Relaxed structures: TiMo2Co

In TiMo2Co, every Mo atom was replaced by Nb or W. Each began in the structure of TiMo2Co, and the atoms and the lattice relaxed within its symmetry.

TiMo2Co (Imm2), spin-polarized, relaxed in r2SCAN:
{"group": "Imm2", "cell": {"a": 3.157, "b": 4.362, "c": 8.466}, "sites": [["Co", "2a", 0, 0, 0.7527], ["Mo", "2a", 0, 0, 0.2445], ["Mo", "2b", 0, 0.5, 0.5002], ["Ti", "2b", 0, 0.5, 0.0026]]}

TiMo2Co (Imm2), spin-polarized, relaxed in PBEsol:
{"group": "Imm2", "cell": {"a": 3.115, "b": 4.329, "c": 8.359}, "sites": [["Co", "2a", 0, 0, 0.7522], ["Mo", "2a", 0, 0, 0.2452], ["Mo", "2b", 0, 0.5, 0.5007], ["Ti", "2b", 0, 0.5, 0.0018]]}

TiMo2Co (Imm2), spin-polarized, relaxed in HSEsol:
{"group": "Imm2", "cell": {"a": 3.141, "b": 4.34, "c": 8.375}, "sites": [["Co", "2a", 0, 0, 0.7522], ["Mo", "2a", 0, 0, 0.2442], ["Mo", "2b", 0, 0.5, 0.5005], ["Ti", "2b", 0, 0.5, 0.0031]]}

TiMo2Co (Imm2), spin-polarized, relaxed in HSE06:
{"group": "Imm2", "cell": {"a": 3.167, "b": 4.38, "c": 8.444}, "sites": [["Co", "2a", 0, 0, 0.7523], ["Mo", "2a", 0, 0, 0.2435], ["Mo", "2b", 0, 0.5, 0.501], ["Ti", "2b", 0, 0.5, 0.0031]]}

TiNb2Co (Imm2), spin-polarized, relaxed in PBEsol:
{"group": "Imm2", "cell": {"a": 3.183, "b": 4.463, "c": 8.564}, "sites": [["Co", "2a", 0, 0, 0.7509], ["Nb", "2a", 0, 0, 0.2469], ["Nb", "2b", 0, 0.5, 0.4886], ["Ti", "2b", 0, 0.5, 0.0136]]}

TiW2Co (Imm2), spin-polarized, relaxed in PBEsol:
{"group": "Imm2", "cell": {"a": 3.132, "b": 4.341, "c": 8.406}, "sites": [["Co", "2a", 0, 0, 0.7518], ["Ti", "2b", 0, 0.5, 0.004], ["W", "2a", 0, 0, 0.2465], ["W", "2b", 0, 0.5, 0.4977]]}

TiW2Co (Imm2), spin-polarized, relaxed in HSEsol:
{"group": "Imm2", "cell": {"a": 3.152, "b": 4.35, "c": 8.441}, "sites": [["Co", "2a", 0, 0, 0.7517], ["Ti", "2b", 0, 0.5, 0.0059], ["W", "2a", 0, 0, 0.2454], ["W", "2b", 0, 0.5, 0.497]]}

TiW2Co (Imm2), spin-polarized, relaxed in HSE06:
{"group": "Imm2", "cell": {"a": 3.179, "b": 4.387, "c": 8.505}, "sites": [["Co", "2a", 0, 0, 0.7519], ["Ti", "2b", 0, 0.5, 0.006], ["W", "2a", 0, 0, 0.2448], ["W", "2b", 0, 0.5, 0.4974]]}

TiNb2Co (Imm2), held on the lattice of TiMo2Co, relaxed in r2SCAN:
{"group": "Imm2", "cell": {"a": 3.157, "b": 4.362, "c": 8.465}, "sites": [["Co", "2a", 0, 0, 0.7503], ["Nb", "2a", 0, 0, 0.2471], ["Nb", "2b", 0, 0.5, 0.4893], ["Ti", "2b", 0, 0.5, 0.0132]]}

TiNb2Co (Imm2), held on the lattice of TiMo2Co, relaxed in PBEsol:
{"group": "Imm2", "cell": {"a": 3.115, "b": 4.329, "c": 8.359}, "sites": [["Co", "2a", 0, 0, 0.7501], ["Nb", "2a", 0, 0, 0.2479], ["Nb", "2b", 0, 0.5, 0.4902], ["Ti", "2b", 0, 0.5, 0.0118]]}

TiNb2Co (Imm2), held on the lattice of TiMo2Co, relaxed in HSE06:
{"group": "Imm2", "cell": {"a": 3.168, "b": 4.38, "c": 8.444}, "sites": [["Co", "2a", 0, 0, 0.7493], ["Nb", "2a", 0, 0, 0.2461], ["Nb", "2b", 0, 0.5, 0.4895], ["Ti", "2b", 0, 0.5, 0.015]]}
